Relaxed structures: Ti2TaRu3

Films of Ti2TaRu3 were cut with (010) or (100) faces. Each has the bulk's composition, and bare surfaces. Indices refer to the conventional cell of the ordered crystal (Cmmm). On the cubic axes of the simpler crystal in which Ti and Ta aren't told apart, (010) is of the type {110} and (100) is of the type {110}. The in-plane lattice was held at the bulk's, and all atoms relaxed.

The (100) surface of Ti2TaRu3 (Cmmm), 8.7 Å film, relaxed in r2SCAN (VASP):
24
Lattice="3.1042 0 0 0 13.1317 0 0 0 19.5356" pbc="T T F"
Ta 0 0 6.428
Ti 0 4.318 6.428
Ti 0 8.813 6.428
Ru 1.552 6.566 6.587
Ru 1.552 2.159 6.651
Ru 1.552 10.973 6.651
Ta 0 6.566 8.589
Ru 1.552 0 8.683
Ti 0 2.191 8.66
Ru 1.552 4.359 8.664
Ru 1.552 8.772 8.664
Ti 0 10.94 8.66
Ta 0 0 10.946
Ru 1.552 2.206 10.872
Ti 0 4.375 10.876
Ru 1.552 6.566 10.853
Ti 0 8.757 10.876
Ru 1.552 10.925 10.872
Ru 1.552 0 12.949
Ru 1.552 4.407 12.884
Ru 1.552 8.725 12.884
Ti 0 2.247 13.108
Ta 0 6.566 13.108
Ti 0 10.884 13.108

The (100) surface of Ti2TaRu3 (Cmmm), 8.7 Å film, relaxed in PBEsol (VASP):
24
Lattice="3.0826 0 0 0 13.0329 0 0 0 19.5356" pbc="T T F"
Ta 0 0 6.457
Ti 0 4.293 6.46
Ti 0 8.74 6.46
Ru 1.541 6.516 6.601
Ru 1.541 2.153 6.67
Ru 1.541 10.88 6.67
Ta 0 6.516 8.605
Ru 1.541 0 8.688
Ti 0 2.177 8.668
Ru 1.541 4.323 8.671
Ru 1.541 8.71 8.671
Ti 0 10.856 8.668
Ru 1.541 6.516 10.847
Ta 0 0 10.931
Ru 1.541 2.194 10.864
Ti 0 4.339 10.868
Ti 0 8.694 10.868
Ru 1.541 10.839 10.864
Ru 1.541 0 12.935
Ru 1.541 4.363 12.866
Ru 1.541 8.669 12.866
Ti 0 2.224 13.076
Ta 0 6.516 13.079
Ti 0 10.809 13.076
